Crystal record: AuAlAsI (R3m)

This crystal was modelled from AuAlAsCl (R3m; itself made from ZnSe by substitution) by replacing Cl by I.

We optimised the atoms and lattice with plane-wave PBE in GPAW, keeping the symmetry. We then ran G0W0@PBE (VASP) on the result. For comparison we relaxed it with the machine-learned potential SevenNet-0.

Computing times, on virtual CPUs of a shared server
Method | k-points | One run
PBE (GPAW) | 9×9×9 | 3.3 min on 2 CPUs
SCAN (VASP) | 9×9×9 | not given
HSE06 (VASP) | 5×5×5 | not given
G0W0@PBE (VASP) | 4×4×4 | not given
SevenNet-0 | n/a | under 1 s on 1 CPU
One run is the wall time to compute the 4-atom cell from scratch, at fixed geometry with those k-points, plus any analysis of its bands, orbitals and charges, which differs between methods.

A machine-learned potential finds that this structure, once disturbed, distorts and gains at least 14 meV per atom. The G0W0@PBE gap is rough, as its k-mesh is coarse. Spin-orbit coupling is left out of the properties listed below, though the crystal holds I. The formation energy's elemental references include the I2 molecule.

{"space_group": "R3m (No. 160, hexagonal axes)", "abc_angstrom": [4.184, 4.184, 22.648], "angles": [90, 90, 120], "sites": [["Al", "3a", 0, 0, 0.01], ["I", "3a", 0, 0, 0.8906], ["As", "3a", 0, 0, 0.3711], ["Au", "3a", 0, 0, 0.4783]]}

Al has 3 As at 2.50 and 1 I at 2.70 Å.

At 0 K, PBE in the program VASP finds it unstable, with imaginary vibration at the zone centre (down to 29i cm⁻¹).

Property | Method and value
Band gap (eV) | PBE gives 0.88, G0W0@PBE gives 1.71
Formation energy (eV/atom) | PBE gives −0.267, SevenNet-0 gives −0.277
Volume per atom (Å³) | PBE gives 28.61, SevenNet-0 gives 28.11
Harmonic-mean electron mass (m_e) | PBE gives 0.115
Harmonic-mean hole mass (m_e) | PBE gives 0.24
Highest TO phonon at Γ (cm⁻¹) | SevenNet-0 gives 303

In PBE the gap is direct; the valence edge is mainly I p, Au d and As p. Local-orbital PBEsol+D3(BJ) in the program SIESTA disagrees on the highest TO phonon at Γ, giving 390 cm⁻¹.